Relaxed structures: Ti3NbAl8

In Ti3NbAl8, every Nb atom was replaced by Mo, Hf or Ta. Each began in the structure of Ti3NbAl8, and the atoms and the lattice relaxed within its symmetry.

Ti3MoAl8 (Cm), relaxed in PBEsol (GPAW):
{"group": "Cm", "cell": {"a": 7.787, "b": 7.857, "c": 6.339, "beta": 107.89}, "sites": [["Al", "2a", 0, 0.5, 0.9984], ["Al", "2a", 0.4994, 0.5, 0.999], ["Al", "4b", 0.0868, 0.2481, 0.347], ["Al", "4b", 0.2498, 0.2495, 0.999], ["Al", "4b", 0.413, 0.2501, 0.6522], ["Mo", "2a", 0.1748, 0, 0.699], ["Ti", "2a", 0.1716, 0.5, 0.6863], ["Ti", "2a", 0.3258, 0.5, 0.3105], ["Ti", "2a", 0.3293, 0, 0.3103]]}

HfTi3Al8 (Cm), relaxed in PBEsol (GPAW):
{"group": "Cm", "cell": {"a": 7.872, "b": 8.043, "c": 6.401, "beta": 107.9}, "sites": [["Al", "2a", 0.0035, 0.5, 0.0039], ["Al", "2a", 0.4987, 0.5, 0.0049], ["Al", "4b", 0.0856, 0.2526, 0.3427], ["Al", "4b", 0.251, 0.2523, 0.004], ["Al", "4b", 0.413, 0.2498, 0.652], ["Hf", "2a", 0.1711, 0, 0.6846], ["Ti", "2a", 0.1724, 0.5, 0.6885], ["Ti", "2a", 0.3272, 0.5, 0.3115], ["Ti", "2a", 0.3277, 0, 0.3092]]}

TaTi3Al8 (Cm), relaxed in r2SCAN (VASP):
{"group": "Cm", "cell": {"a": 7.813, "b": 7.976, "c": 6.369, "beta": 107.85}, "sites": [["Al", "2a", 0.0012, 0.5, 0.0016], ["Al", "2a", 0.4994, 0.5, 0.0008], ["Al", "4b", 0.0861, 0.2514, 0.3443], ["Al", "4b", 0.2504, 0.2506, 0.0016], ["Al", "4b", 0.4132, 0.25, 0.6528], ["Ta", "2a", 0.1721, 0, 0.6887], ["Ti", "2a", 0.1719, 0.5, 0.6884], ["Ti", "2a", 0.3271, 0, 0.3116], ["Ti", "2a", 0.329, 0.5, 0.3116]]}
